Relaxed structures: SnGeTe2

Hydrostatic pressure was applied to SnGeTe2. The atoms and the lattice relaxed at each pressure.

SnGeTe2 (Pmn21), at 1 GPa, relaxed in rev-vdW-DF2 (VASP):
{"group": "Pmn2_1", "cell": {"a": 4.277, "b": 11.819, "c": 4.575}, "sites": [["Ge", "2a", 0, 0.1264, 0.4058], ["Sn", "2a", 0, 0.6412, 0.0653], ["Te", "2a", 0, 0.389, 0.0237], ["Te", "2a", 0, 0.8946, 0.5052]]}

SnGeTe2 (Pmn21), at 2 GPa, relaxed in rev-vdW-DF2 (VASP):
{"group": "Pmn2_1", "cell": {"a": 4.248, "b": 11.71, "c": 4.521}, "sites": [["Ge", "2a", 0, 0.1284, 0.4118], ["Sn", "2a", 0, 0.6439, 0.0585], ["Te", "2a", 0, 0.3895, 0.0232], ["Te", "2a", 0, 0.8945, 0.5065]]}

SnGeTe2 (Pmn21), at 3 GPa, relaxed in rev-vdW-DF2 (VASP):
{"group": "Pmn2_1", "cell": {"a": 4.222, "b": 11.624, "c": 4.476}, "sites": [["Ge", "2a", 0, 0.1294, 0.4171], ["Sn", "2a", 0, 0.6457, 0.0531], ["Te", "2a", 0, 0.3898, 0.0228], ["Te", "2a", 0, 0.8942, 0.507]]}

SnGeTe2 (Pmn21), at 4 GPa, relaxed in rev-vdW-DF2 (VASP):
{"group": "Pmn2_1", "cell": {"a": 4.194, "b": 11.555, "c": 4.438}, "sites": [["Ge", "2a", 0, 0.1303, 0.4226], ["Sn", "2a", 0, 0.6473, 0.0477], ["Te", "2a", 0, 0.3901, 0.0221], ["Te", "2a", 0, 0.8939, 0.5076]]}
